Relaxed structures: PtTa2S6

In PtTa2S6, one S atom in 18 (site 2 of 3) was replaced by Se, Br or Sb. All runs used one cell of 27 atoms, in which the atoms and the lattice relaxed.

PtTa2S6 (C2/m), relaxed in HSE06+D3(BJ):
{"group": "C2/m", "cell": {"a": 11.362, "b": 3.245, "c": 9.708, "beta": 114.31}, "sites": [["Pt", "2a", 0, 0, 0], ["S", "4i", 0.0083, 0, 0.2434], ["S", "4i", 0.1565, 0.5, 0.5419], ["S", "4i", 0.2227, 0, 0.1248], ["Ta", "4i", 0.1853, 0.5, 0.293]]}

Se substituting for S (site 2 of 3) in PtTa2S6 (C2/m), 1 in 18, relaxed in r2SCAN+D3(BJ):
27
Lattice="-5.9698 -4.9212 -0.1443 -5.9698 4.9212 -0.1443 4.6539 0 -8.8795" pbc="T T T"
Pt -1.318 -1.64 -9.017
Pt -1.318 1.64 -9.017
Se -5.153 0 -8.013
S 0.675 -1.627 -7.807
S 0.675 1.627 -7.807
S -8.236 0 -7.056
S -2.291 -1.641 -6.889
S -2.291 1.641 -6.889
Ta -6.459 -1.657 -6.493
Ta -6.459 1.657 -6.493
Ta -0.493 0 -6.356
S -5.38 -3.285 -4.981
S -5.394 0 -4.981
S -5.38 3.285 -4.981
S -1.921 -3.281 -4.172
S -1.922 0 -4.18
S -1.921 3.281 -4.172
Ta -6.805 0 -2.799
Ta -0.838 -1.637 -2.663
Ta -0.838 1.637 -2.663
S -5.005 -1.642 -2.269
S -5.005 1.642 -2.269
S 0.964 0 -2.151
S -7.962 -1.646 -1.348
S -7.962 1.646 -1.348
S -2.014 0 -1.218
Pt -0.006 0 -0.029

Se substituting for S (site 2 of 3) in PtTa2S6 (C2/m), 1 in 18, relaxed in rVV10:
27
Lattice="-6.0164 -4.9791 -0.137 -6.0164 4.9791 -0.137 4.7047 0 -9.0252" pbc="T T T"
Pt -1.313 -1.661 -9.156
Pt -1.313 1.661 -9.156
Se -5.151 0 -8.121
S 0.714 -1.646 -7.919
S 0.714 1.646 -7.919
S -8.295 0 -7.151
S -2.304 -1.66 -6.991
S -2.304 1.66 -6.991
Ta -6.495 -1.677 -6.584
Ta -6.495 1.677 -6.584
Ta -0.481 0 -6.455
S -5.401 -3.323 -5.046
S -5.416 0 -5.047
S -5.401 3.323 -5.046
S -1.945 -3.319 -4.237
S -1.945 0 -4.247
S -1.945 3.319 -4.237
Ta -6.859 0 -2.831
Ta -0.847 -1.655 -2.703
Ta -0.847 1.655 -2.703
S -5.034 -1.661 -2.298
S -5.034 1.661 -2.298
S 0.98 0 -2.187
S -8.043 -1.666 -1.367
S -8.043 1.666 -1.367
S -2.052 0 -1.245
Pt -0.007 0 -0.029

Se substituting for S (site 2 of 3) in PtTa2S6 (C2/m), 1 in 18, relaxed in HSE06+D3(BJ):
27
Lattice="-5.7126 -4.8772 -0.188 -5.7126 4.8772 -0.188 4.3849 0 -8.7315" pbc="T T T"
Pt -1.328 -1.628 -8.913
Pt -1.328 1.628 -8.913
Se -4.927 0 -7.973
S 0.66 -1.616 -7.725
S 0.66 1.616 -7.725
S -7.988 0 -7.004
S -2.293 -1.625 -6.794
S -2.293 1.625 -6.794
Ta -6.214 -1.642 -6.463
Ta -6.214 1.642 -6.463
Ta -0.498 0 -6.285
S -5.134 -3.255 -4.963
S -5.15 0 -4.964
S -5.134 3.255 -4.963
S -1.919 -3.251 -4.129
S -1.917 0 -4.14
S -1.919 3.251 -4.129
Ta -6.549 0 -2.811
Ta -0.839 -1.621 -2.632
Ta -0.839 1.621 -2.632
S -4.756 -1.628 -2.303
S -4.756 1.628 -2.303
S 0.956 0 -2.138
S -7.697 -1.633 -1.37
S -7.697 1.633 -1.37
S -2.012 0 -1.2
Pt -0.014 0 -0.028

Br substituting for S (site 2 of 3) in PtTa2S6 (C2/m), 1 in 18, relaxed in r2SCAN+D3(BJ):
27
Lattice="-6.0085 -4.9376 -0.1163 -6.0085 4.9376 -0.1163 4.7265 0 -8.8763" pbc="T T T"
Pt -1.289 -1.679 -8.975
Pt -1.289 1.679 -8.975
Br -5.071 0 -7.998
S 0.7 -1.634 -7.76
S 0.7 1.634 -7.76
S -8.239 0 -7.015
S -2.293 -1.646 -6.858
S -2.293 1.646 -6.858
Ta -6.519 -1.698 -6.448
Ta -6.519 1.698 -6.448
Ta -0.495 0 -6.333
S -5.432 0 -4.97
S -5.413 -3.295 -4.941
S -5.413 3.295 -4.941
S -1.907 -3.28 -4.158
S -1.907 3.28 -4.158
S -1.912 0 -4.141
Ta -6.815 0 -2.766
Ta -0.809 -1.65 -2.643
Ta -0.809 1.65 -2.643
S -5.026 -1.643 -2.223
S 0.98 0 -2.16
S -5.026 1.643 -2.223
S -7.995 -1.65 -1.334
S -7.995 1.65 -1.334
S -1.973 0 -1.183
Pt 0.007 0 -0.048

Br substituting for S (site 2 of 3) in PtTa2S6 (C2/m), 1 in 18, relaxed in rVV10:
27
Lattice="-6.0461 -4.9988 -0.1082 -6.0461 4.9988 -0.1082 4.771 0 -9.0283" pbc="T T T"
Pt -1.281 -1.701 -9.118
Pt -1.281 1.701 -9.118
Br -5.059 0 -8.113
S 0.743 -1.654 -7.876
S 0.743 1.654 -7.876
S -8.284 0 -7.114
S -2.301 -1.665 -6.962
S -2.301 1.665 -6.962
Ta -6.541 -1.722 -6.539
Ta -6.541 1.722 -6.539
Ta -0.476 0 -6.433
S -5.422 -3.336 -5.004
S -5.442 0 -5.039
S -5.422 3.336 -5.004
S -1.929 -3.321 -4.228
S -1.935 0 -4.211
S -1.929 3.321 -4.228
Ta -6.861 0 -2.801
Ta -0.82 -1.67 -2.687
Ta -0.82 1.67 -2.687
S -5.047 -1.663 -2.252
S -5.047 1.663 -2.252
S 0.993 0 -2.199
S -8.065 -1.67 -1.352
S -8.065 1.67 -1.352
S -2.014 0 -1.212
Pt 0 0 -0.053

Br substituting for S (site 2 of 3) in PtTa2S6 (C2/m), 1 in 18, relaxed in HSE06+D3(BJ):
27
Lattice="-5.7631 -4.8852 -0.1626 -5.7631 4.8852 -0.1626 4.462 0 -8.7187" pbc="T T T"
Pt -1.305 -1.655 -8.865
Pt -1.305 1.655 -8.865
Br -4.884 0 -7.942
S 0.681 -1.62 -7.675
S 0.681 1.62 -7.675
S -8.021 0 -6.957
S -2.304 -1.627 -6.759
S -2.304 1.627 -6.759
Ta -6.294 -1.676 -6.421
Ta -6.294 1.676 -6.421
Ta -0.507 0 -6.263
S -5.203 0 -4.951
S -5.183 -3.259 -4.928
S -5.183 3.259 -4.928
S -1.907 -3.246 -4.107
S -1.907 0 -4.098
S -1.907 3.246 -4.107
Ta -6.569 0 -2.773
Ta -0.806 -1.631 -2.607
Ta -0.806 1.631 -2.607
S -4.783 -1.625 -2.258
S -4.783 1.625 -2.258
S 0.978 0 -2.141
S -7.743 -1.636 -1.358
S -7.743 1.636 -1.358
S -1.974 0 -1.166
Pt 0.001 0 -0.042

Sb substituting for S (site 2 of 3) in PtTa2S6 (C2/m), 1 in 18, relaxed in r2SCAN+D3(BJ):
27
Lattice="-6.1777 -4.9627 -0.0516 -6.1777 4.9627 -0.0516 4.9517 0 -8.8776" pbc="T T T"
Pt -1.273 -1.665 -8.924
Pt -1.273 1.665 -8.924
Pt -7.352 0 -8.835
Sb -4.88 0 -7.884
S 0.723 -1.599 -7.737
S 0.723 1.599 -7.737
S -2.297 -1.618 -6.823
S -8.413 0 -6.794
S -2.297 1.618 -6.823
Ta -0.517 -3.204 -6.326
Ta -0.474 0 -6.295
Ta -0.517 3.204 -6.326
S -5.285 0 -5.4
S 0.61 -1.64 -4.779
S 0.61 1.64 -4.779
S -8.007 -1.627 -4.169
S -8.007 1.627 -4.169
S -1.887 0 -4.072
Ta -0.792 -1.644 -2.575
Ta -7.081 0 -2.616
Ta -0.792 1.644 -2.575
S -5.231 -1.614 -2.174
S -5.231 1.614 -2.174
S 1.014 0 -2.021
S -8.235 -1.671 -1.224
S -8.235 1.671 -1.224
S -1.949 0 -1.124

Sb substituting for S (site 2 of 3) in PtTa2S6 (C2/m), 1 in 18, relaxed in rVV10:
27
Lattice="-6.2288 -5.016 -0.0269 -6.2288 5.016 -0.0269 5.0296 0 -9.0502" pbc="T T T"
Pt -1.243 -1.693 -9.066
Pt -1.243 1.693 -9.066
Pt -7.385 0 -8.962
Sb -4.867 0 -8.004
S 0.791 -1.619 -7.858
S 0.791 1.619 -7.858
S -2.287 -1.635 -6.928
S -8.46 0 -6.883
S -2.287 1.635 -6.928
Ta -0.489 -3.238 -6.431
Ta -0.435 0 -6.398
Ta -0.489 3.238 -6.431
S -5.285 0 -5.466
S -5.576 -3.357 -4.88
S -5.576 3.357 -4.88
S -8.068 -1.641 -4.216
S -8.068 1.641 -4.216
S -1.902 0 -4.149
Ta -0.801 -1.658 -2.619
Ta -7.144 0 -2.626
Ta -0.801 1.658 -2.619
S -5.265 -1.631 -2.183
S -5.265 1.631 -2.183
S 1.028 0 -2.06
S -8.32 -1.695 -1.219
S -1.999 0 -1.159
S -8.32 1.695 -1.219

Sb substituting for S (site 2 of 3) in PtTa2S6 (C2/m), 1 in 18, relaxed in HSE06+D3(BJ):
27
Lattice="-5.9 -4.9152 -0.1281 -5.9 4.9152 -0.1281 4.6173 0 -8.6554" pbc="T T T"
Pt -7.162 0 -8.765
Sb -4.707 0 -7.811
S 0.687 -1.599 -7.621
S 0.687 1.599 -7.621
S -2.33 -1.59 -6.702
S -8.21 0 -6.732
S -2.33 1.59 -6.702
Ta -0.585 -3.173 -6.218
Ta -0.501 0 -6.207
Ta -0.585 3.173 -6.218
S -5.117 0 -5.308
S -5.323 -3.286 -4.831
S -5.323 3.286 -4.831
S -1.886 -3.281 -4.046
S -1.894 0 -4.015
S -1.886 3.281 -4.046
Ta -6.781 0 -2.694
Ta -0.794 -1.626 -2.53
Ta -0.794 1.626 -2.53
S -4.943 -1.605 -2.251
S -4.943 1.605 -2.251
S 1.004 0 -1.996
S -7.927 -1.638 -1.279
S -7.927 1.638 -1.279
S -1.964 0 -1.104
Pt -5.921 -1.641 -0.133
Pt -5.921 1.641 -0.133
